Relaxed structures: Ga2Al2P3As

One point defect at a time was put into Ga2Al2P3As: Al vacancy (next to 3 As and 1 P); Al-on-Ga antisite (next to 4 P); P interstitial. The perfect cell has 32 atoms. Its lattice was held, and the atoms relaxed.

Ga2Al2P3As (R3m), relaxed in PBEsol (VASP):
{"group": "R3m", "cell": {"a": 3.894, "c": 38.172}, "sites": [["Al", "3a", 0, 0, 0.2482], ["Al", "3a", 0, 0, 0.7506], ["As", "3a", 0, 0, 0.9378], ["Ga", "3a", 0, 0, 0.0019], ["Ga", "3a", 0, 0, 0.4993], ["P", "3a", 0, 0, 0.1862], ["P", "3a", 0, 0, 0.4374], ["P", "3a", 0, 0, 0.6886]]}

A neutral Al vacancy (next to 3 As and 1 P) in Ga2Al2P3As (R3m), 32-atom cell, spin-polarized, relaxed in PBEsol (VASP):
{"group": "R3m", "cell": {"a": 7.788, "c": 38.172}, "sites": [["Al", "3a", 0, 0, 0.2495], ["Al", "9b", 0.0003, 0.5002, 0.2492], ["Al", "9b", 0.169, 0.3379, 0.0845], ["As", "3a", 0, 0, 0.0622], ["As", "9b", 0.1844, 0.3689, 0.3976], ["Ga", "3a", 0, 0, 0.5001], ["Ga", "3a", 0, 0, 0.998], ["Ga", "9b", 0.0049, 0.5025, 0.4993], ["Ga", "9b", 0.1678, 0.3357, 0.3332], ["P", "3a", 0, 0, 0.3127], ["P", "3a", 0, 0, 0.5623], ["P", "3a", 0, 0, 0.8108], ["P", "9b", 0.0005, 0.5002, 0.8133], ["P", "9b", 0.0006, 0.5003, 0.5622], ["P", "9b", 0.0008, 0.5004, 0.3115]]}

A neutral Al-on-Ga antisite (next to 4 P) in Ga2Al2P3As (R3m), 32-atom cell, relaxed in PBEsol (VASP):
{"group": "R3m", "cell": {"a": 7.788, "c": 38.172}, "sites": [["Al", "3a", 0, 0, 0.0007], ["Al", "3a", 0, 0, 0.2518], ["Al", "3a", 0, 0, 0.7494], ["Al", "9b", 0.0004, 0.5002, 0.2518], ["Al", "9b", 0.1667, 0.3334, 0.0827], ["As", "3a", 0, 0, 0.5621], ["As", "9b", 0.0001, 0.5, 0.5622], ["Ga", "3a", 0, 0, 0.4981], ["Ga", "9b", 0, 0.5, 0.0007], ["Ga", "9b", 0.1667, 0.3333, 0.8315], ["P", "3a", 0, 0, 0.0627], ["P", "3a", 0, 0, 0.3138], ["P", "3a", 0, 0, 0.8114], ["P", "9b", 0, 0.5, 0.0626], ["P", "9b", 0.0004, 0.5002, 0.3138], ["P", "9b", 0.1667, 0.3335, 0.1447]]}

A neutral P interstitial in Ga2Al2P3As (R3m), 32-atom cell, relaxed in PBEsol (VASP):
33
Lattice="3.8941 6.7448 0 3.8941 -6.7448 0 0 -4.4965 -12.7241" pbc="T T T"
Ga 3.91 -4.427 -12.573
Ga 7.773 -4.427 -12.573
Ga 1.947 -1.091 -12.609
Ga 1.947 -7.737 -12.45
P 3.926 -6.672 -11.828
P 1.947 -3.328 -11.842
P 5.841 -3.309 -11.786
P 3.862 0.073 -11.828
Al 3.881 -6.733 -9.479
Al 1.947 -3.353 -9.476
Al 5.841 -3.353 -9.462
Al 3.907 0.011 -9.479
P 5.841 -5.607 -8.852
P 3.894 -8.979 -8.716
P 1.947 -5.601 -8.715
P 3.895 -2.235 -8.716
Ga 5.841 -5.568 -6.56
Ga 1.947 -5.591 -6.351
Ga 0.006 -2.236 -6.356
Ga 3.888 -2.236 -6.356
P 1.947 -0.996 -5.738
P 3.954 -4.519 -5.637
P 5.841 -1.11 -5.61
P 3.834 2.226 -5.637
As 1.947 -3.173 -3.707
Al 1.947 -0.861 -3.385
Al 5.841 -1.174 -3.266
Al 3.941 -4.584 -3.242
Al 3.848 2.161 -3.242
As 3.876 -6.816 -2.307
As 5.841 -3.396 -2.326
As 3.912 -0.072 -2.307
P 5.841 2.415 -1.723
